Relaxed structures: Ga5AlP3As3

In Ga5AlP3As3, a fraction x of the P atoms was replaced by N. Every composition used one cell of 12 atoms with 3 of these sites, and the atoms and the lattice relaxed.

Ga5AlP3As3 (Pm), relaxed in PBEsol:
{"group": "Pm", "cell": {"a": 6.799, "b": 3.926, "c": 9.613, "beta": 90.03}, "sites": [["Al", "1b", 0.4931, 0.5, 0.0032], ["As", "1b", 0.1665, 0.5, 0.4171], ["As", "1b", 0.5007, 0.5, 0.7498], ["As", "1b", 0.833, 0.5, 0.083], ["Ga", "1a", 0.0055, 0, 0.9971], ["Ga", "1a", 0.3391, 0, 0.3311], ["Ga", "1a", 0.673, 0, 0.6631], ["Ga", "1b", 0.1612, 0.5, 0.6698], ["Ga", "1b", 0.8278, 0.5, 0.336], ["P", "1a", 0.0003, 0, 0.75], ["P", "1a", 0.3327, 0, 0.0837], ["P", "1a", 0.6672, 0, 0.4163]]}
